RhCo3Si4 (R3)

The starting structure is that of CoSi (P2_13), with 1/4 of the Co replaced by Rh in one ordered arrangement.

VASP relaxed the cell in PBE, with PBE PAW potentials (Si, Co, Rh_pv), a 450 eV cutoff, Gaussian smearing of 0.02 eV. A copy was also relaxed with the machine-learned potential MACE-MPA-0.

Computing times, on virtual CPUs of a shared server
Method | k-points | One run
PBE (VASP) | 6×6×6 | 55 s on 1 CPU
mBJ (VASP) | 6×6×6 | 6.8 min on 1 CPU
MACE-MPA-0 | n/a | under 1 s on 1 CPU
One run is the wall time to compute the 8-atom cell from scratch, at fixed geometry with those k-points, plus any analysis of its bands, orbitals and charges, which differs between methods.

The properties listed below are for a state with no moment on Co.

Formation energy (eV/atom): PBE gives −0.627, MACE-MPA-0 gives −0.647
Volume per atom (Å³): PBE gives 11.51, MACE-MPA-0 gives 11.45
Bulk modulus (GPa): PBE gives 215, MACE-MPA-0 gives 240
Highest TO phonon at Γ (cm⁻¹): PBE gives 413, MACE-MPA-0 gives 419

It has no band gap in PBE.

At 0 K, PBE finds no imaginary vibration at the zone centre.

data_RhCo3Si4
_symmetry_space_group_name_H-M 'R3'
_symmetry_Int_Tables_number 146
_cell_length_a 6.37
_cell_length_b 6.37
_cell_length_c 7.861
_cell_angle_alpha 90
_cell_angle_beta 90
_cell_angle_gamma 120
loop_
_atom_site_label
_atom_site_fract_x
_atom_site_fract_y
_atom_site_fract_z
Si1 0.4365 0.0683 0.224
Si2 0 0 0.3346
Co1 0.2332 0.2607 0.117
Rh1 0 0 0.6426